Relaxed structures: Hf2Ir

The amount of Ag in Hf2Ir was varied, by putting it in place of one Ir atom in cells of 24 and 12 atoms. In each cell the atoms and the lattice relaxed.

Ag substituting for Ir in Hf2Ir (I4/mcm), 12.5% Ag, relaxed in r2SCAN (VASP):
{"group": "I422", "cell": {"a": 9.145, "c": 11.369}, "sites": [["Ag", "2a", 0, 0, 0], ["Hf", "16k", 0.0756, 0.2485, 0.6248], ["Hf", "16k", 0.0796, 0.2566, 0.1276], ["Ir", "2b", 0, 0, 0.5], ["Ir", "4c", 0, 0.5, 0], ["Ir", "4d", 0, 0.5, 0.25], ["Ir", "4e", 0, 0, 0.2453]]}

Ag substituting for Ir in Hf2Ir (I4/mcm), 12.5% Ag, relaxed in PBEsol (VASP):
{"group": "I422", "cell": {"a": 9.098, "c": 11.192}, "sites": [["Ag", "2a", 0, 0, 0], ["Hf", "16k", 0.0784, 0.2489, 0.6249], ["Hf", "16k", 0.0832, 0.2559, 0.1274], ["Ir", "2b", 0, 0, 0.5], ["Ir", "4c", 0, 0.5, 0], ["Ir", "4d", 0, 0.5, 0.25], ["Ir", "4e", 0, 0, 0.2454]]}

Ag substituting for Ir in Hf2Ir (I4/mcm), 25% Ag, relaxed in r2SCAN (VASP):
{"group": "P422", "cell": {"a": 6.506, "c": 5.613}, "sites": [["Ag", "1b", 0, 0, 0.5], ["Hf", "8p", 0.1729, 0.338, 0.2457], ["Ir", "1a", 0, 0, 0], ["Ir", "1c", 0.5, 0.5, 0], ["Ir", "1d", 0.5, 0.5, 0.5]]}

Ag substituting for Ir in Hf2Ir (I4/mcm), 25% Ag, relaxed in PBEsol (VASP):
{"group": "P422", "cell": {"a": 6.476, "c": 5.519}, "sites": [["Ag", "1b", 0, 0, 0.5], ["Hf", "8p", 0.1696, 0.3403, 0.246], ["Ir", "1a", 0, 0, 0], ["Ir", "1c", 0.5, 0.5, 0], ["Ir", "1d", 0.5, 0.5, 0.5]]}
